Relaxed structures from a DFT study of Si on O's site in ZnInGaO4 (R3m)

They can include metastable forms and reference structures, such as a clean host or a free molecule. Learned potentials proposed many of the starting structures, and made any amorphous part.

A periodic cell (Ga9In9O35SiZn9, charge -2), relaxed in HSE06:
63
Lattice="-4.966 -8.6013 0 4.966 -8.6013 0 -1.6553 -4.7785 8.5883" pbc="T T T"
Zn -0.012 -5.726 0.006
O -0.011 -15.28 0.546
Zn -0.007 -11.458 0.454
O 3.297 -9.551 0.546
O -1.663 -6.732 0.53
O 1.682 -6.703 0.538
O 0.034 -3.793 0.53
O -3.28 -9.573 0.551
O -1.801 -12.512 0.708
O 1.757 -12.48 0.658
O 0.005 -9.381 0.71
O 0.018 -17.21 2.433
O -0.031 -5.714 2.355
Ga 0.032 -15.291 2.494
O 1.688 -14.353 2.456
O -0.002 -11.463 2.481
O 3.345 -11.484 2.457
Ga -3.314 -9.552 2.516
Ga 3.33 -9.58 2.494
Ga -1.655 -6.691 2.496
Ga 1.642 -6.678 2.467
Ga 0.003 -3.819 2.496
O -1.64 -14.367 2.596
Ga -1.708 -12.454 2.583
Ga 1.723 -12.46 2.566
O -3.332 -11.439 2.602
Ga 0.003 -9.49 2.584
O -1.689 -8.593 2.603
O 1.694 -8.593 2.594
O 1.49 -6.592 4.335
O -1.61 -18.294 4.368
O 0.14 -15.258 4.369
O -4.99 -12.448 4.433
O 1.659 -12.425 4.449
O -1.645 -6.653 4.433
O -1.636 -12.386 4.481
O -0.02 -9.589 4.482
O -3.32 -9.55 4.491
In -1.663 -14.298 5.405
In 1.621 -8.61 5.407
In 0.039 -17.222 5.541
In 1.663 -14.339 5.548
In -3.334 -11.463 5.531
In 3.319 -11.47 5.548
In -1.67 -8.58 5.53
In 0.008 -11.47 5.608
In -0.015 -5.723 5.557
O -3.396 -13.29 6.576
O 0.076 -13.318 6.593
O -4.941 -10.635 6.616
O 1.642 -10.606 6.593
O -1.665 -10.504 6.605
O -3.19 -7.601 6.616
O -0.12 -7.612 6.577
O -1.666 -4.769 6.609
Si -1.705 -16.215 6.88
Zn -3.288 -13.403 8.502
Zn -0.01 -13.398 8.526
Zn 1.668 -10.491 8.525
Zn 0.033 -7.651 8.503
Zn -6.613 -13.383 8.579
Zn -4.96 -10.504 8.556
Zn -3.313 -7.652 8.556

A periodic cell (Ga9In9O35SiZn9), relaxed in HSE06:
63
Lattice="-4.966 -8.6013 0 4.966 -8.6013 0 -1.6553 -4.7785 8.5883" pbc="T T T"
Zn 1.644 -8.585 0.031
Zn 3.292 -5.733 0.031
Zn -0.667 -11.086 0.26
O 0.007 -15.309 0.554
O -3.297 -9.567 0.558
O 3.329 -9.554 0.554
O 1.649 -6.686 0.594
O -1.669 -6.621 0.57
O -0.067 -3.846 0.57
O -1.894 -12.465 0.697
O -0.086 -9.334 0.695
O 1.667 -14.164 2.299
O 3.169 -11.561 2.3
O -0.027 -11.454 2.417
Ga 0.036 -15.237 2.473
O -1.65 -14.354 2.51
Ga -3.291 -9.568 2.493
Ga 3.281 -9.614 2.473
O 1.672 -8.596 2.508
Ga -1.658 -6.628 2.52
O 0.048 -5.761 2.542
Ga -0.054 -3.851 2.521
O 0.01 -17.209 2.592
Ga -1.737 -12.462 2.626
O -3.378 -11.465 2.578
Ga -0.009 -9.468 2.624
O -1.693 -8.544 2.575
Ga 1.69 -6.71 2.574
Ga 1.577 -12.378 2.76
O 0.153 -15.158 4.35
O -5.012 -12.457 4.436
O 3.268 -9.754 4.351
O -3.207 -9.617 4.442
O -1.649 -6.634 4.436
O -1.618 -12.461 4.524
O 0.048 -9.573 4.522
O -3.196 -15.359 4.564
O 1.649 -12.42 4.579
In 0.06 -17.237 5.077
In -3.3 -11.504 5.527
In -1.619 -8.592 5.527
In 0.049 -5.762 5.503
In 1.699 -14.348 5.629
In -0.006 -11.465 5.645
In 3.343 -11.499 5.63
In -1.546 -14.356 5.696
In 1.726 -8.686 5.69
O -3.312 -13.375 6.592
O -4.907 -10.671 6.576
O -1.661 -10.509 6.607
O -3.142 -7.615 6.577
O -0.002 -7.647 6.591
O -1.587 -4.817 6.614
O 0.1 -13.312 6.674
O 1.647 -10.629 6.672
Si -1.122 -16.557 7.086
Zn -0.017 -19.089 8.511
O -0.236 -17.064 8.466
Zn 1.626 -16.244 8.512
Zn -3.385 -13.244 8.531
Zn -0.156 -7.651 8.531
Zn -1.634 -10.526 8.57
Zn -1.656 -4.778 8.552

A periodic cell (Ga9In9O35SiZn9, charge -1, net moment 1 μB), relaxed in HSE06:
63
Lattice="-4.966 -8.6013 0 4.966 -8.6013 0 -1.6553 -4.7785 8.5883" pbc="T T T"
Zn -0.006 -5.73 0.02
O -0.009 -15.279 0.546
Zn -0.004 -11.463 0.472
O -3.28 -9.573 0.546
O 3.297 -9.554 0.544
O -1.667 -6.711 0.54
O 0.015 -3.801 0.538
O 1.686 -6.705 0.557
O -1.786 -12.517 0.703
O 1.736 -12.471 0.656
O 0.015 -9.389 0.705
O -0.022 -5.719 2.404
O 0.023 -17.213 2.453
Ga 0.032 -15.294 2.486
O 1.681 -14.349 2.481
O -0.004 -11.462 2.493
O 3.338 -11.482 2.477
Ga -3.301 -9.56 2.505
Ga 3.332 -9.581 2.483
Ga -1.657 -6.687 2.515
Ga 1.648 -6.682 2.487
Ga -0.001 -3.82 2.514
O -1.634 -14.366 2.633
Ga 1.713 -12.455 2.576
Ga -1.71 -12.449 2.582
O -3.338 -11.448 2.578
Ga -0.003 -9.491 2.583
O -1.685 -8.583 2.579
O 1.697 -8.6 2.631
O -1.579 -18.271 4.384
O 0.134 -15.301 4.388
O 1.521 -6.613 4.378
O -4.983 -12.437 4.463
O -1.645 -12.366 4.483
O 1.658 -12.423 4.463
O -3.287 -9.568 4.475
O -0.042 -9.589 4.482
O -1.651 -6.666 4.466
In 0.039 -17.226 5.414
In -1.638 -14.269 5.369
In 1.618 -8.645 5.36
In 1.667 -14.335 5.557
In -3.337 -11.455 5.563
In 0.002 -11.463 5.609
In 3.318 -11.478 5.557
In -1.675 -8.581 5.564
In -0.009 -5.727 5.566
O -3.375 -13.303 6.59
O 0.068 -13.322 6.584
O 1.645 -10.586 6.582
O -4.965 -10.518 6.6
O -1.669 -10.501 6.621
O -3.304 -7.642 6.601
O -0.084 -7.627 6.589
O -1.661 -4.773 6.618
Si -1.769 -16.169 6.895
Zn -3.288 -13.385 8.532
Zn -0.009 -13.392 8.523
Zn 1.664 -10.496 8.522
Zn 0.018 -7.66 8.532
Zn -6.61 -13.385 8.587
Zn -4.958 -10.498 8.564
Zn -3.318 -7.66 8.566

A periodic cell (Ga9In9O35SiZn9, charge +1, net moment 1 μB), relaxed in HSE06:
63
Lattice="-4.966 -8.6013 0 4.966 -8.6013 0 -1.6553 -4.7785 8.5883" pbc="T T T"
Zn -1.666 -14.321 0.024
Zn 1.637 -8.6 0.025
Zn -0.708 -11.062 0.187
O -3.309 -9.56 0.547
O -0.005 -15.31 0.562
O 3.324 -9.544 0.562
O 1.664 -6.696 0.566
O -1.65 -6.631 0.583
O -0.05 -3.858 0.584
O -1.9 -12.457 0.671
O -0.095 -9.332 0.669
O 1.657 -14.193 2.353
O -0.019 -11.457 2.389
O 3.188 -11.539 2.354
Ga 0.016 -15.238 2.483
O -1.66 -14.337 2.526
Ga -3.299 -9.564 2.49
Ga 3.272 -9.596 2.483
O 1.654 -8.596 2.527
Ga 1.687 -6.708 2.53
Ga -1.651 -6.641 2.53
Ga -0.04 -3.85 2.53
O -0.001 -17.202 2.633
Ga -1.732 -12.434 2.59
O -3.378 -11.453 2.571
Ga -0.03 -9.486 2.588
O -1.702 -8.55 2.568
O 0.054 -5.765 2.571
Ga 1.58 -12.38 2.74
O 0.086 -15.164 4.395
O -5.004 -12.452 4.448
O 3.242 -9.694 4.395
O -3.207 -9.616 4.445
O -1.65 -6.644 4.448
O -1.62 -12.415 4.493
O 0.007 -9.594 4.491
O -3.173 -15.371 4.562
O 1.632 -12.411 4.581
In 0.08 -17.248 5.102
In -1.58 -14.302 5.55
In -3.303 -11.495 5.536
In 1.661 -8.684 5.544
In -1.629 -8.594 5.536
In 0.036 -5.754 5.507
In 1.696 -14.347 5.621
In 3.341 -11.497 5.622
In -0.004 -11.466 5.658
O -3.283 -13.405 6.577
O -4.919 -10.673 6.592
O -1.653 -10.513 6.615
O 1.666 -10.53 6.649
O 0.037 -7.657 6.576
O -3.147 -7.604 6.592
O -1.606 -4.806 6.616
O 0.023 -13.379 6.65
Si -0.982 -16.64 7.216
Zn -3.391 -13.241 8.527
Zn -4.961 -10.553 8.542
Zn -3.273 -7.629 8.542
Zn -0.162 -7.648 8.526
O -0.117 -17.133 8.56
Zn 3.301 -13.375 8.554
Zn -1.629 -10.529 8.574

A periodic cell (Ga9In9O35SiZn9, charge +3, net moment 1 μB), relaxed in HSE06:
63
Lattice="-4.966 -8.6013 0 4.966 -8.6013 0 -1.6553 -4.7785 8.5883" pbc="T T T"
Zn -4.89 -8.532 0.016
Zn 3.28 -5.868 0.045
Zn -0.047 -5.689 0.019
Zn 1.479 -2.824 0.059
O 1.548 -12.036 0.196
O 0.04 -15.218 0.543
O 0.07 -9.666 0.531
O -3.285 -9.552 0.534
O 1.606 -6.748 0.549
O -1.707 -6.628 0.543
O -1.953 -12.59 0.596
O 3.361 -9.471 0.565
O -0.091 -3.802 0.611
O 1.68 -14.199 2.448
O 0.004 -11.543 2.449
O -1.59 -8.583 2.383
O 0.069 -17.159 2.515
Ga 0.047 -15.246 2.497
Ga -1.678 -12.433 2.498
O -3.325 -11.455 2.546
O 3.235 -11.452 2.518
Ga -0.038 -9.648 2.474
Ga -3.252 -9.548 2.498
Ga 3.376 -9.538 2.48
Ga -1.626 -6.653 2.501
Ga 1.648 -6.671 2.484
O 0.028 -5.709 2.496
O -1.644 -14.36 2.569
O 1.633 -8.635 2.634
Ga -0.024 -3.8 2.582
Ga 1.627 -12.365 2.77
O -0.097 -9.683 4.411
O -3.182 -9.562 4.431
O -1.53 -18.11 4.457
O -3.279 -15.259 4.461
O 0.05 -15.263 4.484
O -4.978 -12.398 4.522
O -1.584 -12.377 4.494
O -1.591 -6.694 4.453
O 1.64 -12.408 4.673
In 1.597 -8.668 4.956
In 0.184 -17.219 5.394
In -1.66 -14.261 5.351
In -3.278 -11.451 5.542
In 1.749 -14.387 5.562
In -1.574 -8.602 5.558
In 0.032 -5.715 5.59
In 0.009 -11.411 5.706
In 3.367 -11.42 5.654
O -3.244 -13.378 6.583
O -1.657 -10.477 6.645
O -4.913 -10.405 6.59
O 1.762 -10.227 6.607
O -3.189 -7.673 6.553
O 0.183 -7.691 6.588
O -1.636 -4.774 6.635
O -0.328 -14.645 7.026
Zn -2.913 -16.911 7.478
Si -1.082 -15.679 8.113
Zn 0.127 -13.292 8.477
Zn -3.215 -7.54 8.528
Zn -0.003 -18.956 8.569
Zn -3.343 -13.307 8.556

A periodic cell (Ga9In9O35SiZn9, charge +6), relaxed in DD-RSH-CAM:
63
Lattice="-4.966 -8.6013 0 4.966 -8.6013 0 -1.6553 -4.7785 8.5883" pbc="T T T"
Zn 1.61 -8.654 0.05
Zn -1.679 -8.61 0.048
Zn -0.054 -5.74 0.015
O -0.073 -14.325 0.146
Zn 0.254 -11.364 0.216
Zn 3.105 -6.087 0.303
Zn -3.059 -5.659 0.33
O -3.363 -9.542 0.568
O -0.024 -9.546 0.616
O 3.311 -9.543 0.603
O -0.027 -3.841 0.591
O 1.832 -12.362 0.686
O -1.603 -6.751 0.673
O 1.498 -6.784 0.679
O -3.177 -11.552 2.283
O -0.114 -11.574 2.311
O -0.002 -17.048 2.44
O -1.644 -14.313 2.403
O 1.577 -14.399 2.487
Ga -3.309 -9.57 2.507
Ga 3.321 -9.512 2.529
Ga 0.065 -3.857 2.51
Ga 1.633 -12.45 2.571
Ga -0.056 -9.593 2.558
O -1.676 -8.642 2.583
Ga -1.648 -6.744 2.634
Ga 1.58 -6.72 2.644
O -0.014 -5.749 2.623
O 3.346 -11.469 2.734
O 1.614 -8.627 2.662
Ga -1.666 -12.447 2.822
Ga -0.03 -15.244 2.861
O -1.613 -18.085 4.487
O 1.5 -12.472 4.467
O -4.792 -12.436 4.469
O -3.357 -9.674 4.452
O -0.035 -9.702 4.499
O -1.691 -6.695 4.544
O -3.204 -15.248 4.573
O -1.656 -12.426 4.617
O -0.131 -15.255 4.699
In 3.322 -11.608 5.018
In 1.563 -8.596 5.289
In 0.089 -17.21 5.42
In -1.67 -8.633 5.528
In -3.306 -11.483 5.638
In -0.003 -5.742 5.569
In 1.657 -14.336 5.662
In -1.697 -14.227 5.696
In -0.027 -11.491 5.652
O -1.654 -4.691 6.541
O -0.281 -19.038 6.641
O -1.688 -10.506 6.633
O 1.882 -10.504 6.573
O -3.337 -7.69 6.579
O 0.032 -7.7 6.576
O -3.35 -13.377 6.669
O -0.003 -13.368 6.682
O -1.773 -16.911 7.027
Si -1.711 -18.526 7.237
Zn -3.258 -7.623 8.543
Zn -0.249 -7.531 8.488
Zn -1.674 -4.953 8.461

A periodic cell (Ga9In9O35SiZn9, charge +5, net moment 1 μB), relaxed in DD-RSH-CAM:
63
Lattice="-4.966 -8.6013 0 4.966 -8.6013 0 -1.6553 -4.7785 8.5883" pbc="T T T"
Zn -1.634 -14.368 0.021
Zn -4.93 -8.673 0.017
Zn -0.02 -5.742 0.021
Zn 1.663 -2.905 0.003
Zn 0.143 -11.781 0.226
O 0.029 -9.633 0.263
Zn -1.779 -8.571 0.27
Zn 1.859 -8.574 0.265
O 0.015 -15.348 0.561
O -1.626 -12.462 0.581
O -3.32 -9.627 0.617
O 3.387 -9.642 0.648
O -1.661 -6.694 0.612
O 1.667 -6.69 0.576
O 0.019 -3.859 0.618
O 1.675 -14.235 2.399
O 0.153 -11.47 2.352
O -1.553 -8.684 2.427
O 1.626 -8.697 2.424
Ga 0.088 -15.357 2.45
Ga -1.651 -12.378 2.464
Ga 1.581 -6.751 2.473
O 0.02 -17.254 2.569
O -1.644 -14.368 2.574
O 3.271 -11.551 2.587
O -3.316 -11.513 2.566
Ga -3.299 -9.615 2.569
Ga 3.345 -9.619 2.619
Ga -1.64 -6.695 2.563
O -0.006 -5.755 2.562
Ga 0.012 -3.868 2.574
Ga 0.034 -9.606 2.775
Ga 1.682 -12.453 2.907
O 0.13 -15.338 4.423
O -1.548 -12.327 4.404
O 1.601 -6.823 4.42
O -3.237 -9.566 4.487
O -1.694 -6.764 4.471
O -1.657 -18.136 4.578
O -4.889 -12.495 4.593
O 0.023 -9.631 4.602
In -1.642 -14.353 4.699
O 1.574 -12.501 4.737
In 0.073 -17.247 5.495
In -3.265 -11.454 5.5
In -0.029 -5.825 5.499
In 1.697 -14.438 5.632
In -1.641 -8.642 5.609
In 1.651 -8.639 5.628
In -0.014 -11.474 5.73
In 3.357 -11.505 5.69
O -2.918 -13.633 6.647
O -1.68 -10.579 6.637
O -4.912 -10.513 6.619
O -3.332 -7.699 6.641
O 0.024 -7.657 6.605
O -1.626 -4.857 6.625
O -1.6 -15.959 6.712
O -0.266 -13.625 6.733
O 1.684 -10.532 6.658
Si -1.616 -14.408 7.248
Zn -4.953 -10.62 8.574
Zn -3.134 -7.625 8.572

A periodic cell (Ga9In9O35SiZn9, charge +4), relaxed in DD-RSH-CAM:
63
Lattice="-4.966 -8.6013 0 4.966 -8.6013 0 -1.6553 -4.7785 8.5883" pbc="T T T"
Zn -3.265 -5.869 0.108
Zn -1.517 -2.84 0.109
Zn -0.146 -11.386 0.363
O -0.06 -15.301 0.509
O 1.671 -12.433 0.516
O -3.333 -9.546 0.471
O 3.289 -9.501 0.511
O -1.728 -12.451 0.619
O -0.013 -9.483 0.619
O -1.613 -6.713 0.641
O 1.667 -6.698 0.57
O 0.041 -3.849 0.642
Ga -0.038 -15.148 2.348
Ga -3.218 -9.611 2.314
Ga 3.167 -9.596 2.35
O -0.008 -17.196 2.511
O 1.616 -14.32 2.507
O -0.014 -11.462 2.47
O 3.277 -11.442 2.507
Ga 1.652 -6.688 2.518
O -1.66 -14.319 2.63
Ga -1.708 -12.412 2.577
Ga 1.647 -12.42 2.582
O -3.321 -11.422 2.569
Ga -0.039 -9.519 2.576
O -1.701 -8.616 2.566
O 1.637 -8.606 2.633
Ga -1.651 -6.695 2.578
O 0.018 -5.745 2.633
Ga 0.006 -3.824 2.579
Si -0.006 -17.198 4.171
O -1.401 -17.988 4.425
O -0.02 -15.595 4.425
O -3.6 -9.39 4.444
O -3.246 -15.328 4.547
O -4.988 -12.364 4.507
O -1.701 -12.355 4.488
O 1.637 -12.415 4.495
O -0.086 -9.554 4.487
O -1.719 -6.703 4.506
In -1.709 -14.24 5.464
In -0.035 -11.449 5.514
In 1.545 -8.604 5.459
In -0.019 -5.724 5.524
In 1.658 -14.343 5.577
In 3.318 -11.468 5.578
In -3.382 -11.425 5.6
In -1.729 -8.563 5.601
O -0.051 -13.436 6.496
O 1.678 -10.441 6.495
O -1.669 -4.771 6.55
O -3.329 -13.366 6.566
O -1.728 -10.472 6.567
O -0.02 -7.638 6.565
O -5.006 -10.512 6.71
O -3.332 -7.612 6.711
In -0.346 -17.004 6.929
Zn -0.054 -13.354 8.494
Zn 3.294 -13.371 8.469
Zn -3.298 -13.348 8.526
Zn 1.605 -10.48 8.494
Zn -0.022 -7.674 8.524
Zn -1.658 -10.512 8.587

A periodic cell (Ga9In9O35SiZn9, charge +3, net moment 1 μB), relaxed in DD-RSH-CAM:
63
Lattice="-4.966 -8.6013 0 4.966 -8.6013 0 -1.6553 -4.7785 8.5883" pbc="T T T"
Zn -4.895 -8.535 0.015
Zn -0.037 -5.691 0.018
Zn 3.279 -5.867 0.057
Zn 1.476 -2.824 0.08
O 1.536 -12.016 0.175
O 0.07 -9.685 0.549
O -3.289 -9.546 0.548
O 0.04 -15.222 0.557
O -1.956 -12.591 0.604
O 3.366 -9.478 0.585
O 1.611 -6.753 0.569
O -1.702 -6.625 0.552
O -0.099 -3.8 0.618
O -1.587 -8.586 2.378
O 0.072 -17.158 2.522
Ga 0.049 -15.246 2.505
O 1.682 -14.199 2.453
Ga -1.681 -12.437 2.5
O -3.328 -11.454 2.533
O 0.003 -11.543 2.472
O 3.233 -11.456 2.525
Ga -0.038 -9.649 2.484
Ga -3.251 -9.546 2.501
Ga 3.383 -9.545 2.489
Ga -1.622 -6.655 2.499
Ga 1.651 -6.667 2.493
O 0.03 -5.71 2.497
O -1.639 -14.362 2.564
O 1.637 -8.637 2.629
Ga -0.026 -3.803 2.581
Ga 1.629 -12.368 2.782
O -0.094 -9.669 4.411
O -3.175 -9.563 4.427
O -1.525 -18.107 4.456
O -3.27 -15.257 4.462
O 0.047 -15.263 4.491
O -4.974 -12.397 4.518
O -1.593 -12.38 4.491
O -1.586 -6.696 4.45
O 1.641 -12.407 4.672
In 1.599 -8.667 4.942
In 0.198 -17.226 5.378
In -1.655 -14.254 5.357
In 1.757 -14.388 5.544
In -3.276 -11.445 5.535
In 3.369 -11.422 5.643
In -1.573 -8.603 5.553
In 0.034 -5.712 5.582
In 0.006 -11.396 5.672
O -3.186 -7.666 6.533
O -3.25 -13.37 6.572
O -1.651 -10.476 6.631
O -4.914 -10.41 6.575
O 1.763 -10.224 6.593
O 0.18 -7.687 6.579
O -1.634 -4.774 6.621
O -0.343 -14.64 7.038
Zn -2.939 -16.918 7.47
Si -1.09 -15.667 8.105
Zn 0.122 -13.312 8.52
Zn -3.225 -7.541 8.518
Zn -0.006 -18.965 8.563
Zn -3.346 -13.309 8.56

A periodic cell (Ga9In9O35SiZn9, charge +2), relaxed in DD-RSH-CAM:
63
Lattice="-4.966 -8.6013 0 4.966 -8.6013 0 -1.6553 -4.7785 8.5883" pbc="T T T"
Zn 1.626 -2.897 0.028
Zn -1.796 -8.553 0.246
Zn 1.821 -8.586 0.233
O 0.008 -15.361 0.513
O 1.612 -12.457 0.536
O -1.666 -12.498 0.581
O -3.347 -9.6 0.6
O 3.371 -9.649 0.598
O -1.673 -6.66 0.609
O 1.647 -6.663 0.597
O -0.031 -3.842 0.563
O 1.575 -8.716 2.328
Ga 0.086 -15.398 2.4
O 0.017 -11.376 2.438
O -1.551 -8.687 2.387
O 0.004 -17.281 2.497
O 1.653 -14.348 2.479
Ga -1.64 -12.359 2.46
Ga 1.62 -12.446 2.498
O -3.337 -11.5 2.49
Ga -3.317 -9.611 2.548
Ga 3.329 -9.65 2.545
Ga 1.546 -6.754 2.46
Ga -1.663 -6.691 2.532
O -0.037 -5.739 2.507
Ga -0.013 -3.858 2.517
O -1.635 -14.415 2.582
O 3.288 -11.552 2.576
Ga 0.021 -9.58 2.863
O 0.179 -15.458 4.361
O -1.618 -12.344 4.379
O 1.484 -6.879 4.357
O -1.666 -6.785 4.437
O -1.675 -18.191 4.454
O -4.896 -12.513 4.512
O 1.559 -12.508 4.489
O -3.247 -9.552 4.459
In -1.652 -14.52 4.688
O 0.072 -9.51 4.673
In 0.013 -17.293 5.507
In 1.683 -14.403 5.46
In 3.305 -11.528 5.504
In -3.281 -11.444 5.489
In -0.04 -5.812 5.46
In -0.003 -11.448 5.576
In -1.652 -8.597 5.647
In 1.789 -8.613 5.848
O -4.953 -10.579 6.541
O -1.667 -4.851 6.533
O 1.672 -10.665 6.612
O -1.671 -10.504 6.6
O -3.373 -7.633 6.583
O -0.014 -7.578 6.641
O -3.114 -13.146 6.844
O -0.18 -13.175 6.857
Si -1.659 -13.917 6.971
Zn -1.688 -16.56 8.283
O -1.665 -14.467 8.497
Zn -4.961 -10.535 8.523
Zn -1.654 -4.859 8.519
Zn 1.662 -10.575 8.556
Zn -1.686 -10.511 8.571
Zn -3.342 -7.705 8.565

A periodic cell (Ga9In9O35SiZn9, charge +1, net moment 1 μB), relaxed in DD-RSH-CAM:
63
Lattice="-4.966 -8.6013 0 4.966 -8.6013 0 -1.6553 -4.7785 8.5883" pbc="T T T"
Zn 1.627 -8.595 0.016
Zn 0.012 -5.741 0.007
Zn 3.291 -5.713 0.015
Zn -0.565 -11.144 0.268
O -0.015 -15.301 0.58
O -3.328 -9.549 0.565
O 3.311 -9.539 0.58
O 1.667 -6.697 0.568
O -1.656 -6.65 0.595
O -0.036 -3.843 0.595
O -1.884 -12.455 0.688
O -0.089 -9.347 0.687
O 1.66 -14.189 2.359
O -0.001 -11.468 2.385
O 3.186 -11.544 2.36
Ga 0.009 -15.213 2.478
O -1.675 -14.333 2.541
Ga -3.296 -9.566 2.49
Ga 3.248 -9.603 2.477
O 1.643 -8.585 2.541
Ga 1.681 -6.704 2.523
Ga -1.65 -6.643 2.533
O 0.052 -5.764 2.536
Ga -0.038 -3.85 2.533
Ga -1.742 -12.436 2.598
O -3.377 -11.45 2.573
Ga -0.034 -9.477 2.596
O -1.705 -8.553 2.571
O -0.009 -17.197 2.65
Ga 1.594 -12.388 2.777
O 0.087 -15.136 4.378
O -5.007 -12.463 4.442
O 3.218 -9.709 4.379
O -3.216 -9.612 4.446
O -1.642 -6.637 4.442
O -1.626 -12.392 4.492
O -0.016 -9.6 4.491
O -3.176 -15.37 4.566
O 1.628 -12.408 4.602
In 0.05 -17.231 4.986
In -1.59 -14.282 5.528
In -3.317 -11.485 5.543
In 1.638 -8.686 5.524
In -1.645 -8.587 5.543
In 0.032 -5.752 5.525
In 1.697 -14.342 5.622
In 3.337 -11.5 5.622
In -0.018 -11.458 5.671
O -3.283 -13.402 6.569
O 0.012 -13.373 6.635
O -4.939 -10.727 6.602
O -1.665 -10.506 6.615
O 1.655 -10.523 6.634
O 0.035 -7.659 6.569
O -3.111 -7.56 6.602
O -1.611 -4.803 6.614
Si -0.925 -16.672 7.152
O -0.083 -17.152 8.5
Zn -3.38 -13.273 8.537
Zn -4.957 -10.573 8.54
Zn -3.254 -7.622 8.54
Zn -0.127 -7.641 8.537
Zn 3.294 -13.37 8.563

A periodic cell (Ga9In9O35SiZn9), relaxed in DD-RSH-CAM:
63
Lattice="-4.966 -8.6013 0 4.966 -8.6013 0 -1.6553 -4.7785 8.5883" pbc="T T T"
Zn 1.637 -8.573 0.035
Zn 0.007 -5.738 0.007
Zn 3.277 -5.733 0.034
Zn -0.384 -11.249 0.411
O -0.009 -15.312 0.573
O -3.315 -9.556 0.575
O 3.324 -9.538 0.572
O -1.672 -6.651 0.573
O 1.642 -6.682 0.605
O -0.043 -3.829 0.573
O -1.829 -12.453 0.7
O -0.063 -9.396 0.699
O 1.67 -14.153 2.275
O 3.161 -11.569 2.277
Ga 0.025 -15.212 2.464
O -1.667 -14.348 2.515
O 0.003 -11.471 2.457
Ga -3.279 -9.576 2.489
Ga 3.254 -9.617 2.464
O 1.659 -8.585 2.512
Ga -1.662 -6.632 2.513
O 0.028 -5.75 2.512
Ga -0.053 -3.845 2.514
O 0.009 -17.209 2.63
Ga -1.75 -12.47 2.635
O -3.369 -11.469 2.558
Ga -0.009 -9.453 2.634
O -1.685 -8.55 2.556
Ga 1.672 -6.699 2.578
Ga 1.605 -12.394 2.809
O 0.163 -15.117 4.32
O 3.236 -9.783 4.322
O -3.195 -9.623 4.433
O -1.662 -6.634 4.422
O -0.053 -3.845 4.422
O -3.234 -15.337 4.54
O -1.633 -12.444 4.524
O 0.025 -9.568 4.523
O 1.651 -12.422 4.605
In 0.046 -17.229 4.946
In 0.027 -5.75 5.502
In 1.685 -14.346 5.639
In -3.315 -11.496 5.55
In 3.335 -11.488 5.639
In -1.634 -8.583 5.55
In -1.576 -14.326 5.688
In -0.018 -11.458 5.655
In 1.685 -8.675 5.684
O -3.329 -13.372 6.588
O -4.924 -10.723 6.607
O -1.67 -10.503 6.612
O -3.104 -7.574 6.609
O -0.014 -7.634 6.588
O -1.6 -4.809 6.606
O 0.082 -13.302 6.67
O 1.629 -10.619 6.669
Si -1.101 -16.568 6.945
O -0.305 -17.024 8.403
Zn -0.018 -19.111 8.523
Zn 1.643 -16.232 8.524
Zn -3.355 -13.301 8.547
Zn -0.091 -7.648 8.546
Zn -1.654 -4.78 8.548

A periodic cell (Ga9In9O35SiZn9, charge -1, net moment 1 μB), relaxed in DD-RSH-CAM:
63
Lattice="-4.966 -8.6013 0 4.966 -8.6013 0 -1.6553 -4.7785 8.5883" pbc="T T T"
Zn -4.956 -8.605 0.002
Zn -0.006 -5.729 0.024
Zn 0.002 -11.466 0.495
O -1.668 -6.709 0.549
O 0.013 -3.801 0.548
O -0.01 -15.278 0.559
O -3.281 -9.573 0.558
O 3.296 -9.554 0.557
O 1.684 -6.704 0.57
O -1.781 -12.513 0.714
O 1.739 -12.473 0.67
O 0.015 -9.395 0.716
O -0.026 -5.717 2.405
O 0.025 -17.215 2.458
Ga 0.032 -15.295 2.492
O 1.68 -14.351 2.482
O -0.003 -11.463 2.502
O 3.339 -11.48 2.477
Ga -3.298 -9.562 2.508
Ga 3.332 -9.581 2.49
Ga -1.659 -6.686 2.517
Ga 1.645 -6.681 2.493
Ga -0.003 -3.819 2.517
O -1.635 -14.364 2.632
Ga 1.718 -12.458 2.579
Ga -1.712 -12.448 2.585
O -3.338 -11.449 2.574
Ga -0.005 -9.49 2.585
O -1.685 -8.583 2.575
O 1.695 -8.6 2.63
O -1.578 -18.27 4.385
O 0.135 -15.303 4.389
O 1.515 -6.609 4.375
O -4.984 -12.434 4.461
O -1.648 -12.371 4.482
O 1.665 -12.427 4.46
O -3.28 -9.572 4.473
O -0.039 -9.585 4.481
O -1.654 -6.667 4.463
In 0.049 -17.232 5.397
In -1.642 -14.269 5.361
In 1.615 -8.642 5.352
In 1.668 -14.335 5.551
In -3.337 -11.459 5.56
In 0.005 -11.465 5.596
In 3.319 -11.478 5.551
In -1.671 -8.579 5.561
In -0.012 -5.725 5.556
O -3.382 -13.3 6.58
O 0.07 -13.317 6.571
O 1.642 -10.592 6.57
O -4.96 -10.519 6.585
O -1.665 -10.503 6.609
O -3.3 -7.645 6.587
O -0.092 -7.622 6.58
O -1.661 -4.773 6.608
Si -1.772 -16.167 6.885
Zn -3.289 -13.382 8.535
Zn -0.009 -13.39 8.524
Zn 1.662 -10.496 8.524
Zn 0.015 -7.661 8.536
Zn -4.959 -10.498 8.566
Zn -3.319 -7.658 8.568
